Relaxed structures: In4P2AsSb

In In4P2AsSb, every In atom was replaced by Al or Ga. Each began in the structure of In4P2AsSb, and the atoms and the lattice relaxed within its symmetry.

In4P2AsSb (Cm), relaxed in PBE (VASP):
{"group": "Cm", "cell": {"a": 14.527, "b": 4.372, "c": 7.573, "beta": 100.03}, "sites": [["As", "2a", 0.1872, 0, 0.0635], ["In", "2a", 0.2556, 0.5, 0.2393], ["In", "2a", 0.2594, 0, 0.7672], ["In", "2a", 0.4873, 0, 0.4957], ["In", "2a", 0.4987, 0.5, 0.9986], ["P", "2a", 0.4361, 0.5, 0.3071], ["P", "2a", 0.4399, 0, 0.8171], ["Sb", "2a", 0.1858, 0.5, 0.5615]]}

Ga4P2AsSb (Cm), held on the lattice of In4P2AsSb, relaxed in PBE (VASP):
{"group": "Cm", "cell": {"a": 14.527, "b": 4.372, "c": 7.573, "beta": 100.03}, "sites": [["As", "2a", 0.1899, 0, 0.0623], ["Ga", "2a", 0.2566, 0.5, 0.2395], ["Ga", "2a", 0.2592, 0, 0.7678], ["Ga", "2a", 0.4883, 0, 0.496], ["Ga", "2a", 0.4971, 0.5, 0.9981], ["P", "2a", 0.4338, 0.5, 0.3073], ["P", "2a", 0.4365, 0, 0.8155], ["Sb", "2a", 0.1887, 0.5, 0.5636]]}
